Relaxed structures: ZrMoTe4

The amount of Br in ZrMoTe4 was varied, by putting it in place of one Te atom (next to 3 Mo) in cells of 54, 24 and 6 atoms. In each cell the atoms and the lattice relaxed.

Br substituting for Te (next to 3 Mo) in ZrMoTe4 (P-6m2), 2.78% Br, relaxed in rev-vdW-DF2 (Quantum ESPRESSO):
{"group": "P3m1", "cell": {"a": 11.113, "c": 14.02}, "sites": [["Br", "1a", 0, 0, 0.8837], ["Mo", "3d", 0.219, 0.1095, 0.9993], ["Mo", "3d", 0.2214, 0.4428, 0.0002], ["Mo", "3d", 0.5559, 0.1119, 0.9985], ["Te", "1a", 0, 0, 0.1278], ["Te", "1b", "1/3", "2/3", 0.1255], ["Te", "1b", "1/3", "2/3", 0.8747], ["Te", "1c", "2/3", "1/3", 0.125], ["Te", "1c", "2/3", "1/3", 0.8721], ["Te", "3d", 0.222, 0.111, 0.638], ["Te", "3d", 0.2222, 0.4444, 0.3622], ["Te", "3d", 0.2223, 0.4446, 0.6381], ["Te", "3d", 0.2225, 0.1112, 0.3623], ["Te", "3d", 0.5555, 0.111, 0.3624], ["Te", "3d", 0.5556, 0.1111, 0.6381], ["Te", "6e", 0.0001, 0.3326, 0.8738], ["Te", "6e", 0.3336, 0.0018, 0.125], ["Zr", "1a", 0, 0, 0.4996], ["Zr", "1b", "1/3", "2/3", 0.5], ["Zr", "1c", "2/3", "1/3", 0.5], ["Zr", "6e", 0.0001, 0.3333, 0.5003]]}

Br substituting for Te (next to 3 Mo) in ZrMoTe4 (P-6m2), 6.25% Br, relaxed in rev-vdW-DF2 (Quantum ESPRESSO):
{"group": "P3m1", "cell": {"a": 7.409, "c": 13.942}, "sites": [["Br", "1a", 0, 0, 0.882], ["Mo", "1b", "1/3", "2/3", 0.0003], ["Mo", "3d", 0.3287, 0.1644, 0.9977], ["Te", "1a", 0, 0, 0.1271], ["Te", "1b", "1/3", "2/3", 0.3618], ["Te", "1b", "1/3", "2/3", 0.6388], ["Te", "3d", 0.0013, 0.5007, 0.8727], ["Te", "3d", 0.3333, 0.1666, 0.6391], ["Te", "3d", 0.3334, 0.1667, 0.3621], ["Te", "3d", 0.502, 0.004, 0.1245], ["Zr", "1a", 0, 0, 0.5], ["Zr", "3d", 0.5, 0, 0.5006]]}

Br substituting for Te (next to 3 Mo) in ZrMoTe4 (P-6m2), 25% Br, relaxed in rev-vdW-DF2 (Quantum ESPRESSO):
6
Lattice="1.8526 -3.2088 0 1.8526 3.2088 0 0 0 13.743" pbc="T T T"
Te 1.853 1.07 1.689
Te 0 0 4.966
Zr 1.853 1.07 6.894
Te 0 0 8.824
Br 1.853 1.07 12.039
Mo 0 0 13.689
